Relaxed structures: NpS

Films of NpS with (001) faces were cut to different thicknesses. Each has the bulk's composition, and bare surfaces. The in-plane lattice was held at the bulk's, and all atoms relaxed.

NpS (Fm-3m), spin-polarized, relaxed in PBEsol+D4 (our DFT code):
{"group": "Fm-3m", "cell": {"a": 5.363}, "sites": [["Np", "4a", 0, 0, 0], ["S", "4b", 0, 0, 0.5]]}

NpS (Fm-3m), spin-polarized, relaxed in r2SCAN (VASP):
{"group": "Fm-3m", "cell": {"a": 5.582}, "sites": [["Np", "4a", 0, 0, 0], ["S", "4b", 0, 0, 0.5]]}

The (001) surface of NpS (Fm-3m), 5.4 Å film, spin-polarized, relaxed in PBEsol (our DFT code):
4
Lattice="3.8308 0 0 0 3.8308 0 0 0 15.7072" pbc="T T F"
S 0 0 6.289
Np 1.915 1.915 6.694
Np 0 0 9.014
S 1.915 1.915 9.418

The (001) surface of NpS (Fm-3m), 5.4 Å film, spin-polarized, relaxed in PBEsol+D4 (our DFT code):
4
Lattice="3.7922 0 0 0 3.7922 0 0 0 15.7072" pbc="T T F"
S 0 0 6.286
Np 1.896 1.896 6.697
Np 0 0 9.01
S 1.896 1.896 9.421

The (001) surface of NpS (Fm-3m), 5.4 Å film, spin-polarized, relaxed in r2SCAN (VASP):
4
Lattice="3.9469 0 0 0 3.9469 0 0 0 15.7072" pbc="T T F"
S 0 0 6.216
Np 1.973 1.973 6.675
Np 0 0 9.032
S 1.973 1.973 9.491

The (001) surface of NpS (Fm-3m), 8.1 Å film, spin-polarized, relaxed in PBEsol+D4 (our DFT code):
6
Lattice="3.7922 0 0 0 3.7922 0 0 0 18.4144" pbc="T T F"
S 0 0 6.352
Np 1.896 1.896 6.634
Np 0 0 9.207
S 1.896 1.896 9.207
Np 1.896 1.896 11.781
S 0 0 12.063

The (001) surface of NpS (Fm-3m), 8.1 Å film, spin-polarized, relaxed in r2SCAN (VASP):
6
Lattice="3.9469 0 0 0 3.9469 0 0 0 18.4144" pbc="T T F"
S 0 0 6.211
Np 1.973 1.973 6.561
Np 0 0 9.207
S 1.973 1.973 9.207
Np 1.973 1.973 11.853
S 0 0 12.203

The (001) surface of NpS (Fm-3m), 10.8 Å film, spin-polarized, relaxed in PBEsol (our DFT code):
8
Lattice="3.8308 0 0 0 3.8308 0 0 0 21.1216" pbc="T T F"
S 0 0 6.326
Np 1.915 1.915 6.644
Np 0 0 9.176
S 1.915 1.915 9.268
S 0 0 11.853
Np 1.915 1.915 11.946
Np 0 0 14.478
S 1.915 1.915 14.796

The (001) surface of NpS (Fm-3m), 10.8 Å film, spin-polarized, relaxed in PBEsol+D4 (our DFT code):
8
Lattice="3.7922 0 0 0 3.7922 0 0 0 21.1216" pbc="T T F"
S 0 0 6.348
Np 1.896 1.896 6.672
Np 0 0 9.184
S 1.896 1.896 9.284
S 0 0 11.837
Np 1.896 1.896 11.937
Np 0 0 14.449
S 1.896 1.896 14.773

The (001) surface of NpS (Fm-3m), 10.8 Å film, spin-polarized, relaxed in r2SCAN (VASP):
8
Lattice="3.9469 0 0 0 3.9469 0 0 0 21.1216" pbc="T T F"
S 0 0 6.117
Np 1.973 1.973 6.537
Np 0 0 9.116
S 1.973 1.973 9.23
S 0 0 11.892
Np 1.973 1.973 12.005
Np 0 0 14.584
S 1.973 1.973 15.005

The (001) surface of NpS (Fm-3m), 13.5 Å film, spin-polarized, relaxed in PBEsol (our DFT code):
10
Lattice="3.8308 0 0 0 3.8308 0 0 0 23.8288" pbc="T T F"
S 0 0 6.331
Np 1.915 1.915 6.635
Np 0 0 9.184
S 1.915 1.915 9.247
S 0 0 11.914
Np 1.915 1.915 11.914
Np 0 0 14.645
S 1.915 1.915 14.582
Np 1.915 1.915 17.194
S 0 0 17.498

The (001) surface of NpS (Fm-3m), 13.5 Å film, spin-polarized, relaxed in PBEsol+D4 (our DFT code):
10
Lattice="3.7922 0 0 0 3.7922 0 0 0 23.8288" pbc="T T F"
S 0 0 6.368
Np 1.896 1.896 6.676
Np 0 0 9.209
S 1.896 1.896 9.273
S 0 0 11.914
Np 1.896 1.896 11.914
Np 0 0 14.62
S 1.896 1.896 14.556
Np 1.896 1.896 17.153
S 0 0 17.461

The (001) surface of NpS (Fm-3m), 13.5 Å film, spin-polarized, relaxed in r2SCAN (VASP):
10
Lattice="3.9469 0 0 0 3.9469 0 0 0 23.8288" pbc="T T F"
S 0 0 6.074
Np 1.973 1.973 6.466
Np 0 0 9.05
S 1.973 1.973 9.162
S 0 0 11.914
Np 1.973 1.973 11.914
S 1.973 1.973 14.666
Np 0 0 14.779
Np 1.973 1.973 17.363
S 0 0 17.755
